Computed properties of Hg2SnGeAsP3 (P1)

This crystal was derived from Hg2SnGeAs4 (I-4) by replacing 75% of the As by P in an ordered pattern.

Method
We optimised the atoms and lattice with plane-wave r2SCAN in VASP. We then ran the hybrid HSE06 (VASP) on the result. For comparison we relaxed it with the machine-learned potential MACE-MPA-0+D3(BJ) and BEEF-vdW (VASP).

Computing times, on virtual CPUs of a shared Intel Xeon server
Method | k-points | One run
r2SCAN (VASP) | 6×6×6 | 3.7 min on 8 CPUs
BEEF-vdW (VASP) | 6×6×6 | 3.7 min on 8 CPUs
HSE06 (VASP) | 3×3×3 | 7 min on 12 CPUs
MACE-MPA-0+D3(BJ) | n/a | under 1 s on 1 CPU
One run is the wall time to compute the 8-atom cell from scratch, at fixed geometry with those k-points, plus any analysis of its bands, orbitals and charges, which differs between methods.

Spin-orbit coupling is left out of the properties listed below, though the crystal holds Hg. The formation energy's elemental references include orthorhombic P. BEEF-vdW is a GGA with nonlocal correlation for dispersion forces, fitted with surface chemistry in mind. BEEF-vdW typically makes a semiconductor's gap 0.9 eV too narrow.

Properties
Property | r2SCAN | HSE06 | MACE-MPA-0+D3(BJ) | BEEF-vdW
Band gap (eV) | 0.00 | 0.33 | n/a | 0.00
Formation energy (eV/atom) | 0.000 | n/a | 0.056 | 0.102
Volume per atom (Å³) | 24.63 | n/a | 24.27 | 26.03
Bulk modulus (GPa) | n/a | n/a | 71 | n/a

It has no band gap in r2SCAN.

Stability
At 0 K, MACE-MPA-0+D3(BJ) finds a vibration that is very soft or unstable.

Structure
The crystal is triclinic (P1). Its primitive cell in POSCAR format:
Hg2SnGeAsP3
1.0
-2.9606 2.9232 5.7075
2.9244 -2.9366 5.6957
2.9668 2.9428 -5.7143
Ge P As Sn Hg
1 3 1 1 2
Direct
0.7448 0.2492 0.4903
0.3986 0.8959 0.0317
0.1014 0.1422 0.5031
0.6274 0.599 0.4888
0.869 0.3637 0.9713
0.4958 0.5029 0.9989
0.004 0.98 0.9974
0.259 0.7672 0.5184

Sn has 1 As at 2.60 and 3 P at 2.53 to 2.54 Å; Hg has 1 As at 2.66 to 2.67 and 3 P at 2.54 to 2.59 Å; Ge has 1 As at 2.44 and 3 P at 2.34 to 2.36 Å.